Relaxed structures: Ca2TeH2

In Ca2TeH2, every Ca atom was replaced by Mg or Sr. Each began in the structure of Ca2TeH2, and the atoms and the lattice relaxed within its symmetry.

Ca2TeH2 (I4/mmm), relaxed in PBEsol (Quantum ESPRESSO):
{"group": "I4/mmm", "cell": {"a": 3.918, "c": 11.832}, "sites": [["Ca", "4e", 0, 0, 0.3497], ["H", "4d", 0, 0.5, 0.25], ["Te", "2a", 0, 0, 0]]}

Ca2TeH2 (I4/mmm), relaxed in r2SCAN-L (VASP):
{"group": "I4/mmm", "cell": {"a": 3.935, "c": 12.054}, "sites": [["Ca", "4e", 0, 0, 0.3499], ["H", "4d", 0, 0.5, 0.25], ["Te", "2a", 0, 0, 0]]}

Mg2TeH2 (I4/mmm), unstable to distortion according to a learned potential, relaxed in PBEsol (Quantum ESPRESSO):
{"group": "I4/mmm", "cell": {"a": 3.621, "c": 10.995}, "sites": [["H", "4d", 0, 0.5, 0.25], ["Mg", "4e", 0, 0, 0.3441], ["Te", "2a", 0, 0, 0]]}

Mg2TeH2 (I4/mmm), unstable to distortion according to a learned potential, relaxed in r2SCAN-L (VASP):
{"group": "I4/mmm", "cell": {"a": 3.619, "c": 11.044}, "sites": [["H", "4d", 0, 0.5, 0.25], ["Mg", "4e", 0, 0, 0.3435], ["Te", "2a", 0, 0, 0]]}

Sr2TeH2 (I4/mmm), relaxed in r2SCAN-L (VASP):
{"group": "I4/mmm", "cell": {"a": 4.153, "c": 12.994}, "sites": [["H", "4d", 0, 0.5, 0.25], ["Sr", "4e", 0, 0, 0.3539], ["Te", "2a", 0, 0, 0]]}

Sr2TeH2 (I4/mmm), held on the lattice of Ca2TeH2, relaxed in r2SCAN (VASP):
{"group": "I4/mmm", "cell": {"a": 3.961, "c": 12.127}, "sites": [["H", "4d", 0, 0.5, 0.25], ["Sr", "4e", 0, 0, 0.3544], ["Te", "2a", 0, 0, 0]]}

Sr2TeH2 (I4/mmm), held on the lattice of Ca2TeH2, relaxed in PBEsol (Quantum ESPRESSO):
{"group": "I4/mmm", "cell": {"a": 3.919, "c": 11.829}, "sites": [["H", "4d", 0, 0.5, 0.25], ["Sr", "4e", 0, 0, 0.3543], ["Te", "2a", 0, 0, 0]]}

Sr2TeH2 (I4/mmm), held on the lattice of Ca2TeH2, relaxed in r2SCAN-L (VASP):
{"group": "I4/mmm", "cell": {"a": 3.936, "c": 12.054}, "sites": [["H", "4d", 0, 0.5, 0.25], ["Sr", "4e", 0, 0, 0.3543], ["Te", "2a", 0, 0, 0]]}
